Relaxed structures: RuV2WO10

Biaxial strain was applied to RuV2WO10 in the (001) plane. Positive strain is tensile. Indices refer to the conventional cell of the ordered crystal (Pmn21). The atoms and the rest of the lattice relaxed, so that the only stress is the imposed one.

RuV2WO10 (Pmn21), relaxed in PBE:
{"group": "Pmn2_1", "cell": {"a": 5.499, "b": 11.862, "c": 6.838}, "sites": [["O", "2a", 0, 0.175, 0.1917], ["O", "2a", 0, 0.4411, 0.5103], ["O", "2a", 0, 0.6689, 0.3052], ["O", "2a", 0, 0.9445, 0.0155], ["O", "4b", 0.2325, 0.3788, 0.1767], ["O", "4b", 0.2401, 0.8675, 0.3329], ["O", "4b", 0.242, 0.7474, 0.9958], ["Ru", "2a", 0, 0.5952, 0.5301], ["V", "2a", 0, 0.3226, 0.3437], ["V", "2a", 0, 0.7962, 0.1226], ["W", "2a", 0, 0.0953, 0.9701]]}

RuV2WO10 (Pmn21), +1% biaxial strain in the (001) plane, relaxed in r2SCAN:
{"group": "Pmn2_1", "cell": {"a": 5.523, "b": 11.764, "c": 6.704}, "sites": [["O", "2a", 0, 0.1745, 0.195], ["O", "2a", 0, 0.4413, 0.5147], ["O", "2a", 0, 0.6645, 0.298], ["O", "2a", 0, 0.9449, 0.0148], ["O", "4b", 0.2293, 0.3796, 0.1764], ["O", "4b", 0.2404, 0.8653, 0.3338], ["O", "4b", 0.241, 0.7476, 0.9943], ["Ru", "2a", 0, 0.597, 0.5324], ["V", "2a", 0, 0.3248, 0.345], ["V", "2a", 0, 0.7951, 0.1216], ["W", "2a", 0, 0.0962, 0.9696]]}

RuV2WO10 (Pmn21), +1% biaxial strain in the (001) plane, relaxed in PBE:
{"group": "Pmn2_1", "cell": {"a": 5.555, "b": 11.98, "c": 6.749}, "sites": [["O", "2a", 0, 0.1755, 0.1918], ["O", "2a", 0, 0.441, 0.5124], ["O", "2a", 0, 0.6726, 0.31], ["O", "2a", 0, 0.9442, 0.0139], ["O", "4b", 0.2306, 0.3797, 0.1752], ["O", "4b", 0.2407, 0.747, 0.9953], ["O", "4b", 0.2417, 0.8691, 0.3317], ["Ru", "2a", 0, 0.5942, 0.5321], ["V", "2a", 0, 0.323, 0.3443], ["V", "2a", 0, 0.7969, 0.1217], ["W", "2a", 0, 0.0942, 0.9697]]}

RuV2WO10 (Pmn21), +2% biaxial strain in the (001) plane, relaxed in r2SCAN:
{"group": "Pmn2_1", "cell": {"a": 5.578, "b": 11.881, "c": 6.617}, "sites": [["O", "2a", 0, 0.1748, 0.1946], ["O", "2a", 0, 0.4407, 0.5173], ["O", "2a", 0, 0.6693, 0.3047], ["O", "2a", 0, 0.9444, 0.0125], ["O", "4b", 0.2277, 0.3802, 0.1748], ["O", "4b", 0.2395, 0.7472, 0.9937], ["O", "4b", 0.2422, 0.8676, 0.3318], ["Ru", "2a", 0, 0.5951, 0.5352], ["V", "2a", 0, 0.3244, 0.3451], ["V", "2a", 0, 0.7957, 0.1211], ["W", "2a", 0, 0.0947, 0.9687]]}

RuV2WO10 (Pmn21), +2% biaxial strain in the (001) plane, relaxed in PBE:
{"group": "Pmn2_1", "cell": {"a": 5.61, "b": 12.098, "c": 6.662}, "sites": [["O", "2a", 0, 0.176, 0.1919], ["O", "2a", 0, 0.4411, 0.5137], ["O", "2a", 0, 0.6767, 0.3154], ["O", "2a", 0, 0.944, 0.0124], ["O", "4b", 0.2288, 0.3806, 0.174], ["O", "4b", 0.2391, 0.7466, 0.9948], ["O", "4b", 0.2435, 0.8707, 0.3304], ["Ru", "2a", 0, 0.5934, 0.5339], ["V", "2a", 0, 0.3237, 0.3442], ["V", "2a", 0, 0.7975, 0.1205], ["W", "2a", 0, 0.0932, 0.9695]]}

RuV2WO10 (Pmn21), +3% biaxial strain in the (001) plane, relaxed in r2SCAN:
{"group": "Pmn2_1", "cell": {"a": 5.632, "b": 11.997, "c": 6.526}, "sites": [["O", "2a", 0, 0.1755, 0.194], ["O", "2a", 0, 0.4402, 0.5198], ["O", "2a", 0, 0.6756, 0.3136], ["O", "2a", 0, 0.9437, 0.0099], ["O", "4b", 0.226, 0.3816, 0.1735], ["O", "4b", 0.2378, 0.7465, 0.9931], ["O", "4b", 0.2442, 0.8701, 0.3293], ["Ru", "2a", 0, 0.5936, 0.5377], ["V", "2a", 0, 0.3245, 0.3452], ["V", "2a", 0, 0.7964, 0.1201], ["W", "2a", 0, 0.0933, 0.9678]]}

RuV2WO10 (Pmn21), +3% biaxial strain in the (001) plane, relaxed in PBE:
{"group": "Pmn2_1", "cell": {"a": 5.665, "b": 12.217, "c": 6.577}, "sites": [["O", "2a", 0, 0.1769, 0.192], ["O", "2a", 0, 0.4414, 0.5147], ["O", "2a", 0, 0.6814, 0.322], ["O", "2a", 0, 0.9438, 0.0111], ["O", "4b", 0.2271, 0.382, 0.1728], ["O", "4b", 0.2373, 0.7462, 0.9943], ["O", "4b", 0.2455, 0.8723, 0.3291], ["Ru", "2a", 0, 0.593, 0.5353], ["V", "2a", 0, 0.3248, 0.3439], ["V", "2a", 0, 0.7982, 0.119], ["W", "2a", 0, 0.0924, 0.9696]]}

RuV2WO10 (Pmn21), +3% biaxial strain in the (001) plane, other dimensions held, relaxed in r2SCAN:
{"group": "Pmn2_1", "cell": {"a": 5.632, "b": 11.997, "c": 6.787}, "sites": [["O", "2a", 0, 0.1801, 0.189], ["O", "2a", 0, 0.4436, 0.5044], ["O", "2a", 0, 0.6706, 0.3091], ["O", "2a", 0, 0.9473, 0.0214], ["O", "4b", 0.2323, 0.3805, 0.1788], ["O", "4b", 0.2356, 0.7484, 0.996], ["O", "4b", 0.2464, 0.8674, 0.3346], ["Ru", "2a", 0, 0.5977, 0.5319], ["V", "2a", 0, 0.3285, 0.3375], ["V", "2a", 0, 0.7985, 0.1164], ["W", "2a", 0, 0.0969, 0.9714]]}

RuV2WO10 (Pmn21), +3% biaxial strain in the (001) plane, other dimensions held, relaxed in PBE:
{"group": "Pmn2_1", "cell": {"a": 5.665, "b": 12.217, "c": 6.838}, "sites": [["O", "2a", 0, 0.1812, 0.1871], ["O", "2a", 0, 0.4435, 0.5022], ["O", "2a", 0, 0.6755, 0.3172], ["O", "2a", 0, 0.9473, 0.0222], ["O", "4b", 0.2328, 0.3812, 0.1769], ["O", "4b", 0.2351, 0.7487, 0.9966], ["O", "4b", 0.2475, 0.8696, 0.3346], ["Ru", "2a", 0, 0.5958, 0.5308], ["V", "2a", 0, 0.3282, 0.3363], ["V", "2a", 0, 0.8004, 0.1151], ["W", "2a", 0, 0.0959, 0.9729]]}
